Relaxed structures: Cu2CdSiSe4

A uniaxial stress strained Cu2CdSiSe4 along [100]. Positive strain is tensile. The atoms and the rest of the lattice relaxed, so that the only stress is the imposed one.

Cu2CdSiSe4 (Pmn21), -1% uniaxial strain along [100], relaxed in HSE06:
{"group": "Pmn2_1", "cell": {"a": 7.964, "b": 6.896, "c": 6.609}, "sites": [["Cd", "2a", 0, 0.351, 0.9937], ["Cu", "4b", 0.247, 0.1759, 0.5009], ["Se", "2a", 0, 0.36, 0.3963], ["Se", "2a", 0, 0.7036, 0.8388], ["Se", "4b", 0.2279, 0.8421, 0.3679], ["Si", "2a", 0, 0.6787, 0.4925]]}

Cu2CdSiSe4 (Pmn21), -1% uniaxial strain along [100], relaxed in PBEsol:
{"group": "Pmn2_1", "cell": {"a": 7.881, "b": 6.785, "c": 6.532}, "sites": [["Cd", "2a", 0, 0.351, 0.9953], ["Cu", "4b", 0.2474, 0.1744, 0.5008], ["Se", "2a", 0, 0.3504, 0.3984], ["Se", "2a", 0, 0.708, 0.8445], ["Se", "4b", 0.2305, 0.846, 0.3635], ["Si", "2a", 0, 0.6778, 0.492]]}

Cu2CdSiSe4 (Pmn21), -1% uniaxial strain along [100], relaxed in r2SCAN:
{"group": "Pmn2_1", "cell": {"a": 7.938, "b": 6.839, "c": 6.582}, "sites": [["Cd", "2a", 0, 0.3502, 0.9952], ["Cu", "4b", 0.2474, 0.1748, 0.5008], ["Se", "2a", 0, 0.355, 0.3988], ["Se", "2a", 0, 0.7065, 0.8413], ["Se", "4b", 0.2286, 0.8442, 0.3648], ["Si", "2a", 0, 0.6788, 0.4924]]}

Cu2CdSiSe4 (Pmn21), +1% uniaxial strain along [100], relaxed in HSE06:
{"group": "Pmn2_1", "cell": {"a": 8.124, "b": 6.834, "c": 6.584}, "sites": [["Cd", "2a", 0, 0.3487, 0.9935], ["Cu", "4b", 0.2479, 0.177, 0.4989], ["Se", "2a", 0, 0.355, 0.3983], ["Se", "2a", 0, 0.7061, 0.8403], ["Se", "4b", 0.2262, 0.8389, 0.3681], ["Si", "2a", 0, 0.6775, 0.4927]]}

Cu2CdSiSe4 (Pmn21), +1% uniaxial strain along [100], relaxed in PBEsol:
{"group": "Pmn2_1", "cell": {"a": 8.041, "b": 6.724, "c": 6.504}, "sites": [["Cd", "2a", 0, 0.349, 0.9944], ["Cu", "4b", 0.2481, 0.1757, 0.499], ["Se", "2a", 0, 0.3456, 0.4001], ["Se", "2a", 0, 0.7113, 0.8463], ["Se", "4b", 0.2289, 0.8428, 0.3639], ["Si", "2a", 0, 0.6767, 0.4923]]}

Cu2CdSiSe4 (Pmn21), +1% uniaxial strain along [100], relaxed in r2SCAN:
{"group": "Pmn2_1", "cell": {"a": 8.099, "b": 6.778, "c": 6.555}, "sites": [["Cd", "2a", 0, 0.3474, 0.9945], ["Cu", "4b", 0.2482, 0.176, 0.4989], ["Se", "2a", 0, 0.3501, 0.4006], ["Se", "2a", 0, 0.7091, 0.8431], ["Se", "4b", 0.2269, 0.8411, 0.365], ["Si", "2a", 0, 0.6776, 0.4928]]}

Cu2CdSiSe4 (Pmn21), +2% uniaxial strain along [100], relaxed in HSE06:
{"group": "Pmn2_1", "cell": {"a": 8.205, "b": 6.804, "c": 6.571}, "sites": [["Cd", "2a", 0, 0.3478, 0.9935], ["Cu", "4b", 0.2483, 0.1773, 0.498], ["Se", "2a", 0, 0.3526, 0.3993], ["Se", "2a", 0, 0.7074, 0.8411], ["Se", "4b", 0.2254, 0.8373, 0.3682], ["Si", "2a", 0, 0.6769, 0.4927]]}

Cu2CdSiSe4 (Pmn21), +2% uniaxial strain along [100], relaxed in PBEsol:
{"group": "Pmn2_1", "cell": {"a": 8.12, "b": 6.694, "c": 6.49}, "sites": [["Cd", "2a", 0, 0.3481, 0.9941], ["Cu", "4b", 0.2483, 0.1762, 0.498], ["Se", "2a", 0, 0.3432, 0.401], ["Se", "2a", 0, 0.713, 0.8471], ["Se", "4b", 0.2282, 0.8412, 0.3641], ["Si", "2a", 0, 0.6762, 0.4924]]}

Cu2CdSiSe4 (Pmn21), +2% uniaxial strain along [100], relaxed in r2SCAN:
{"group": "Pmn2_1", "cell": {"a": 8.179, "b": 6.747, "c": 6.542}, "sites": [["Cd", "2a", 0, 0.3464, 0.9943], ["Cu", "4b", 0.2486, 0.1764, 0.4979], ["Se", "2a", 0, 0.3476, 0.4016], ["Se", "2a", 0, 0.7106, 0.8439], ["Se", "4b", 0.2261, 0.8394, 0.3652], ["Si", "2a", 0, 0.677, 0.4929]]}

Cu2CdSiSe4 (Pmn21), +2% uniaxial strain along [100], other dimensions held, relaxed in HSE06:
{"group": "Pmn2_1", "cell": {"a": 8.205, "b": 6.865, "c": 6.597}, "sites": [["Cd", "2a", 0, 0.3483, 0.9929], ["Cu", "4b", 0.2481, 0.1771, 0.4981], ["Se", "2a", 0, 0.3551, 0.3988], ["Se", "2a", 0, 0.7059, 0.8408], ["Se", "4b", 0.2254, 0.8378, 0.3687], ["Si", "2a", 0, 0.6773, 0.4928]]}

Cu2CdSiSe4 (Pmn21), +2% uniaxial strain along [100], other dimensions held, relaxed in PBEsol:
{"group": "Pmn2_1", "cell": {"a": 8.12, "b": 6.754, "c": 6.518}, "sites": [["Cd", "2a", 0, 0.3483, 0.9942], ["Cu", "4b", 0.2483, 0.1754, 0.4978], ["Se", "2a", 0, 0.3452, 0.4011], ["Se", "2a", 0, 0.7112, 0.847], ["Se", "4b", 0.2282, 0.8418, 0.3642], ["Si", "2a", 0, 0.6766, 0.4924]]}

Cu2CdSiSe4 (Pmn21), +2% uniaxial strain along [100], other dimensions held, relaxed in r2SCAN:
{"group": "Pmn2_1", "cell": {"a": 8.179, "b": 6.808, "c": 6.568}, "sites": [["Cd", "2a", 0, 0.347, 0.994], ["Cu", "4b", 0.2484, 0.1758, 0.4979], ["Se", "2a", 0, 0.3499, 0.4014], ["Se", "2a", 0, 0.7091, 0.8437], ["Se", "4b", 0.2261, 0.8401, 0.3655], ["Si", "2a", 0, 0.6774, 0.4929]]}
